Relaxed structures: InN

In InN, one N atom in 18 was replaced by C, P or As. All runs used one cell of 36 atoms, in which the atoms and the lattice relaxed.

C substituting for N in InN (P63mc), 1 in 18, relaxed in PBEsol (VASP):
{"group": "R3m", "cell": {"a": 10.615, "c": 17.228}, "sites": [["C", "3a", 0, 0, 0.0701], ["In", "3a", 0, 0, 0.2777], ["In", "3a", 0, 0, 0.6113], ["In", "3a", 0, 0, 0.9447], ["In", "9b", 0.1105, 0.5552, 0.4438], ["In", "9b", 0.1108, 0.2216, 0.1124], ["In", "9b", 0.1109, 0.2218, 0.4452], ["In", "18c", 0.0005, 0.3326, 0.945], ["N", "3a", 0, 0, 0.4041], ["N", "3a", 0, 0, 0.737], ["N", "9b", 0.1096, 0.5548, 0.9054], ["N", "9b", 0.1103, 0.5552, 0.5689], ["N", "9b", 0.1108, 0.5554, 0.2377], ["N", "18c", 0.0004, 0.3324, 0.4042]]}

P substituting for N in InN (P63mc), 1 in 18, relaxed in PBEsol (VASP):
{"group": "R3m", "cell": {"a": 10.706, "c": 17.345}, "sites": [["In", "3a", 0, 0, 0.2774], ["In", "3a", 0, 0, 0.6122], ["In", "3a", 0, 0, 0.9261], ["In", "9b", 0.0888, 0.5444, 0.7846], ["In", "9b", 0.1073, 0.5536, 0.4413], ["In", "9b", 0.1107, 0.2214, 0.4455], ["In", "18c", 0.0005, 0.3312, 0.9459], ["N", "3a", 0, 0, 0.4044], ["N", "3a", 0, 0, 0.7384], ["N", "9b", 0.1058, 0.5529, 0.5658], ["N", "9b", 0.1077, 0.5539, 0.9086], ["N", "9b", 0.1106, 0.5553, 0.2387], ["N", "18c", 0.0017, 0.3381, 0.0708], ["P", "3a", 0, 0, 0.0675]]}

As substituting for N in InN (P63mc), 1 in 18, relaxed in PBEsol (VASP):
{"group": "R3m", "cell": {"a": 10.724, "c": 17.386}, "sites": [["As", "3a", 0, 0, 0.0657], ["In", "3a", 0, 0, 0.2774], ["In", "3a", 0, 0, 0.6126], ["In", "3a", 0, 0, 0.9213], ["In", "9b", 0.0847, 0.5424, 0.7861], ["In", "9b", 0.106, 0.553, 0.4406], ["In", "9b", 0.1106, 0.2213, 0.4458], ["In", "18c", 0.0007, 0.3308, 0.9462], ["N", "3a", 0, 0, 0.4046], ["N", "3a", 0, 0, 0.739], ["N", "9b", 0.1046, 0.5523, 0.5648], ["N", "9b", 0.1072, 0.5536, 0.9095], ["N", "9b", 0.1106, 0.5553, 0.239], ["N", "18c", 0.0022, 0.3389, 0.0708]]}
